Relaxed structures: LaCoBC

One point defect at a time was put into LaCoBC: B vacancy; B-on-C antisite; C interstitial. The perfect cell has 32 atoms. Its lattice was held, and the atoms relaxed.

LaCoBC (P4/nmm), spin-polarized, relaxed in r2SCAN:
{"group": "P4/nmm", "origin": 2, "cell": {"a": 3.769, "c": 7.804}, "sites": [["B", "2c", 0.25, 0.25, 0.8629], ["C", "2c", 0.25, 0.25, 0.6704], ["Co", "2a", 0.25, 0.75, 0], ["La", "2c", 0.25, 0.25, 0.3239]]}

A neutral B vacancy in LaCoBC (P4/nmm), 32-atom cell, spin-polarized, relaxed in r2SCAN:
{"group": "I4mm", "cell": {"a": 7.537, "c": 15.609}, "sites": [["B", "2a", 0, 0, 0.9334], ["B", "4b", 0, 0.5, 0.4264], ["B", "8c", 0.2491, 0.2491, 0.0633], ["C", "2a", 0, 0, 0.4745], ["C", "2a", 0, 0, 0.8338], ["C", "4b", 0, 0.5, 0.329], ["C", "8c", 0.2492, 0.2492, 0.161], ["Co", "8d", 0, 0.2438, 0.4953], ["Co", "8d", 0, 0.2594, 0.9951], ["La", "2a", 0, 0, 0.1345], ["La", "2a", 0, 0, 0.659], ["La", "4b", 0, 0.5, 0.1585], ["La", "8c", 0.2457, 0.2457, 0.8363]]}

A neutral B vacancy in LaCoBC (P4/nmm), 32-atom cell, spin-polarized, relaxed in PBEsol:
{"group": "I4mm", "cell": {"a": 7.432, "c": 15.327}, "sites": [["B", "2a", 0, 0, 0.933], ["B", "4b", 0, 0.5, 0.4262], ["B", "8c", 0.2483, 0.2483, 0.0632], ["C", "2a", 0, 0, 0.4737], ["C", "2a", 0, 0, 0.8319], ["C", "4b", 0, 0.5, 0.3268], ["C", "8c", 0.2488, 0.2488, 0.1631], ["Co", "8d", 0, 0.2459, 0.4952], ["Co", "8d", 0, 0.2575, 0.9952], ["La", "2a", 0, 0, 0.139], ["La", "2a", 0, 0, 0.6589], ["La", "4b", 0, 0.5, 0.157], ["La", "8c", 0.2474, 0.2474, 0.8359]]}

A neutral B-on-C antisite in LaCoBC (P4/nmm), 32-atom cell, spin-polarized, relaxed in r2SCAN:
{"group": "I4mm", "cell": {"a": 7.537, "c": 15.609}, "sites": [["B", "2a", 0, 0, 0.4096], ["B", "2a", 0, 0, 0.5146], ["B", "2a", 0, 0, 0.9365], ["B", "4b", 0, 0.5, 0.4229], ["B", "8c", 0.2494, 0.2494, 0.0614], ["C", "2a", 0, 0, 0.8382], ["C", "4b", 0, 0.5, 0.3258], ["C", "8c", 0.2494, 0.2494, 0.6581], ["Co", "8d", 0, 0.2478, 0.493], ["Co", "8d", 0, 0.2608, 0.9941], ["La", "2a", 0, 0, 0.1378], ["La", "2a", 0, 0, 0.6769], ["La", "4b", 0, 0.5, 0.1574], ["La", "8c", 0.25, 0.25, 0.837]]}

A neutral B-on-C antisite in LaCoBC (P4/nmm), 32-atom cell, spin-polarized, relaxed in PBEsol:
{"group": "I4mm", "cell": {"a": 7.432, "c": 15.327}, "sites": [["B", "2a", 0, 0, 0.4104], ["B", "2a", 0, 0, 0.5174], ["B", "2a", 0, 0, 0.9384], ["B", "4b", 0, 0.5, 0.4224], ["B", "8c", 0.2499, 0.2499, 0.5614], ["C", "2a", 0, 0, 0.8384], ["C", "4b", 0, 0.5, 0.3234], ["C", "8c", 0.2497, 0.2497, 0.6605], ["Co", "8d", 0, 0.2495, 0.4921], ["Co", "8d", 0, 0.2595, 0.9941], ["La", "2a", 0, 0, 0.1412], ["La", "2a", 0, 0, 0.678], ["La", "4b", 0, 0.5, 0.1551], ["La", "8c", 0.2493, 0.2493, 0.3355]]}

A neutral C interstitial in LaCoBC (P4/nmm), 32-atom cell, spin-polarized, relaxed in r2SCAN:
{"group": "I4mm", "cell": {"a": 7.537, "c": 15.609}, "sites": [["B", "2a", 0, 0, 0.3424], ["B", "2a", 0, 0, 0.812], ["B", "4b", 0, 0.5, 0.3201], ["B", "8c", 0.2462, 0.2462, 0.6801], ["C", "2a", 0, 0, 0.246], ["C", "2a", 0, 0, 0.4338], ["C", "2a", 0, 0, 0.9085], ["C", "4b", 0, 0.5, 0.4162], ["C", "8c", 0.2477, 0.2477, 0.0845], ["Co", "8d", 0, 0.2524, 0.2467], ["Co", "8d", 0, 0.2577, 0.7494], ["La", "2a", 0, 0, 0.0792], ["La", "2a", 0, 0, 0.5955], ["La", "4b", 0, 0.5, 0.0859], ["La", "8c", 0.2497, 0.2497, 0.4114]]}

A neutral C interstitial in LaCoBC (P4/nmm), 32-atom cell, spin-polarized, relaxed in PBEsol:
{"group": "I4mm", "cell": {"a": 7.432, "c": 15.327}, "sites": [["B", "2a", 0, 0, 0.3397], ["B", "2a", 0, 0, 0.8088], ["B", "4b", 0, 0.5, 0.3198], ["B", "8c", 0.2455, 0.2455, 0.6822], ["C", "2a", 0, 0, 0.2394], ["C", "2a", 0, 0, 0.4338], ["C", "2a", 0, 0, 0.9081], ["C", "4b", 0, 0.5, 0.4185], ["C", "8c", 0.2476, 0.2476, 0.0839], ["Co", "8d", 0, 0.2486, 0.2479], ["Co", "8d", 0, 0.2578, 0.7497], ["La", "2a", 0, 0, 0.0755], ["La", "2a", 0, 0, 0.5962], ["La", "4b", 0, 0.5, 0.0886], ["La", "8c", 0.2494, 0.2494, 0.4099]]}
